Trigonal TiNbH4 from first principles

The starting structure is that of TiH2 (Fm-3m), with half of the Ti replaced by Nb in one ordered arrangement.

We optimised the atoms and lattice with plane-wave PBEsol in VASP, keeping the symmetry. For comparison we relaxed it with the machine-learned potential PET-OMat-S.

Computing times, on virtual CPUs of a shared server
Method | k-points | One run
PBEsol (VASP) | 14×14×14 | 3.2 min on 2 CPUs
r2SCAN (VASP) | 14×14×14 | 12 min on 2 CPUs
PET-OMat-S | n/a | under 1 s on 1 CPU
One run is the wall time to compute the 6-atom cell from scratch, at fixed geometry with those k-points, plus any analysis of its bands, orbitals and charges, which differs between methods.

The density of states is a broadened average over interpolated bands, and can be 20% or more from the value at the Fermi level itself.

The crystal is trigonal (R-3m). Its primitive cell in extended XYZ format, in Å:
6
Lattice="1.5735 2.7254 0 3.147 0 0 -1.5735 -0.9085 -5.1373" pbc="T T T"
H 1.574 0.908 -4.524
H 3.147 1.817 -3.251
H 0 0 -1.887
H 1.574 0.908 -0.613
Ti 0 0 0
Nb 1.574 0.908 -2.569

At 0 K, PET-OMat-S finds no imaginary vibration in a supercell of 48 atoms.

Formation energy (eV/atom): PBEsol gives −0.470, PET-OMat-S gives −0.382
Volume per atom (Å³): PBEsol gives 7.34, PET-OMat-S gives 7.62
Bulk modulus (GPa): PET-OMat-S gives 157
Density of states at E_F (states/eV per atom): PBEsol gives 0.38

It has no band gap in PBEsol, and the states at the Fermi level are mainly Ti d and Nb d.